Relaxed structures: SrWO4

Biaxial strain was applied to SrWO4 in the (110) plane. Positive strain is tensile. The atoms and the rest of the lattice relaxed, so that the only stress is the imposed one.

SrWO4 (I41/a), -1.2% biaxial strain in the (110) plane, relaxed in HSE06 (VASP):
{"group": "C2/c", "cell": {"a": 7.623, "b": 11.856, "c": 5.425, "beta": 134.08}, "sites": [["O", "8f", 0.1411, 0.2076, 0.1559], ["O", "8f", 0.2332, 0.0418, 0.6234], ["Sr", "4e", 0, 0.3747, 0.75], ["W", "4e", 0, 0.1235, 0.25]]}

SrWO4 (I41/a), -1.2% biaxial strain in the (110) plane, relaxed in PBEsol (Quantum ESPRESSO):
{"group": "C2/c", "cell": {"a": 7.552, "b": 11.676, "c": 5.362, "beta": 133.9}, "sites": [["O", "8f", 0.1464, 0.209, 0.1608], ["O", "8f", 0.234, 0.0394, 0.6327], ["Sr", "4e", 0, 0.3745, 0.75], ["W", "4e", 0, 0.1222, 0.25]]}

SrWO4 (I41/a), -1.2% biaxial strain in the (110) plane, relaxed in r2SCAN (VASP):
{"group": "C2/c", "cell": {"a": 7.607, "b": 11.794, "c": 5.408, "beta": 134.04}, "sites": [["O", "8f", 0.1446, 0.2086, 0.1592], ["O", "8f", 0.2334, 0.0409, 0.6281], ["Sr", "4e", 0, 0.3748, 0.75], ["W", "4e", 0, 0.1233, 0.25]]}

SrWO4 (I41/a), -2.4% biaxial strain in the (110) plane, relaxed in HSE06 (VASP):
{"group": "C2/c", "cell": {"a": 7.515, "b": 11.712, "c": 5.38, "beta": 132.91}, "sites": [["O", "8f", 0.1429, 0.208, 0.1576], ["O", "8f", 0.2313, 0.0404, 0.624], ["Sr", "4e", 0, 0.3743, 0.75], ["W", "4e", 0, 0.1211, 0.25]]}

SrWO4 (I41/a), -2.4% biaxial strain in the (110) plane, relaxed in PBEsol (Quantum ESPRESSO):
{"group": "C2/c", "cell": {"a": 7.446, "b": 11.534, "c": 5.293, "beta": 132.4}, "sites": [["O", "8f", 0.1466, 0.2084, 0.1619], ["O", "8f", 0.2314, 0.0373, 0.6374], ["Sr", "4e", 0, 0.3735, 0.75], ["W", "4e", 0, 0.1175, 0.25]]}

SrWO4 (I41/a), -2.4% biaxial strain in the (110) plane, relaxed in r2SCAN (VASP):
{"group": "C2/c", "cell": {"a": 7.5, "b": 11.651, "c": 5.355, "beta": 132.76}, "sites": [["O", "8f", 0.1458, 0.2088, 0.1606], ["O", "8f", 0.2313, 0.0394, 0.6301], ["Sr", "4e", 0, 0.3743, 0.75], ["W", "4e", 0, 0.1203, 0.25]]}

SrWO4 (I41/a), -3.6% biaxial strain in the (110) plane, relaxed in HSE06 (VASP):
{"group": "C2/c", "cell": {"a": 7.439, "b": 11.568, "c": 5.344, "beta": 131.91}, "sites": [["O", "8f", 0.1442, 0.2083, 0.1595], ["O", "8f", 0.2293, 0.039, 0.6259], ["Sr", "4e", 0, 0.3738, 0.75], ["W", "4e", 0, 0.1187, 0.25]]}

SrWO4 (I41/a), -3.6% biaxial strain in the (110) plane, relaxed in PBEsol (Quantum ESPRESSO):
{"group": "C2/c", "cell": {"a": 7.374, "b": 11.392, "c": 5.243, "beta": 131.17}, "sites": [["O", "8f", 0.1469, 0.2073, 0.1645], ["O", "8f", 0.2287, 0.0352, 0.6443], ["Sr", "4e", 0, 0.3726, 0.75], ["W", "4e", 0, 0.1124, 0.25]]}

SrWO4 (I41/a), -3.6% biaxial strain in the (110) plane, relaxed in r2SCAN (VASP):
{"group": "C2/c", "cell": {"a": 7.425, "b": 11.508, "c": 5.31, "beta": 131.6}, "sites": [["O", "8f", 0.1465, 0.2086, 0.1623], ["O", "8f", 0.229, 0.0379, 0.6339], ["Sr", "4e", 0, 0.3737, 0.75], ["W", "4e", 0, 0.1169, 0.25]]}

SrWO4 (I41/a), -3.6% biaxial strain in the (110) plane, other dimensions held, relaxed in HSE06 (VASP):
{"group": "C2/c", "cell": {"a": 7.44, "b": 11.568, "c": 5.36, "beta": 133.95}, "sites": [["O", "8f", 0.1495, 0.2098, 0.1658], ["O", "8f", 0.2333, 0.04, 0.6318], ["Sr", "4e", 0, 0.3746, 0.75], ["W", "4e", 0, 0.1227, 0.25]]}

SrWO4 (I41/a), -3.6% biaxial strain in the (110) plane, other dimensions held, relaxed in PBEsol (Quantum ESPRESSO):
{"group": "C2/c", "cell": {"a": 7.371, "b": 11.392, "c": 5.31, "beta": 133.95}, "sites": [["O", "8f", 0.1547, 0.2112, 0.1719], ["O", "8f", 0.2343, 0.0373, 0.6428], ["Sr", "4e", 0, 0.3741, 0.75], ["W", "4e", 0, 0.1208, 0.25]]}

SrWO4 (I41/a), -3.6% biaxial strain in the (110) plane, other dimensions held, relaxed in r2SCAN (VASP):
{"group": "C2/c", "cell": {"a": 7.425, "b": 11.508, "c": 5.349, "beta": 133.95}, "sites": [["O", "8f", 0.1527, 0.2109, 0.1694], ["O", "8f", 0.2335, 0.039, 0.637], ["Sr", "4e", 0, 0.3746, 0.75], ["W", "4e", 0, 0.1222, 0.25]]}
